Relaxed structures: PbHfO2S

In PbHfO2S, every Hf atom was replaced by Ti or Sn. Each began in the structure of PbHfO2S, and the atoms and the lattice relaxed within its symmetry.

PbSnO2S (P4/mmm), unstable to distortion according to a learned potential, relaxed in PBE (VASP):
{"group": "P4/mmm", "cell": {"a": 4.135, "c": 5.145}, "sites": [["O", "2e", 0, 0.5, 0.5], ["Pb", "1a", 0, 0, 0], ["S", "1c", 0.5, 0.5, 0], ["Sn", "1d", 0.5, 0.5, 0.5]]}

PbTiO2S (P4/mmm), held on the lattice of PbHfO2S, relaxed in PBE (VASP):
{"group": "P4/mmm", "cell": {"a": 4.127, "c": 5.188}, "sites": [["O", "2e", 0, 0.5, 0.5], ["Pb", "1a", 0, 0, 0], ["S", "1c", 0.5, 0.5, 0], ["Ti", "1d", 0.5, 0.5, 0.5]]}
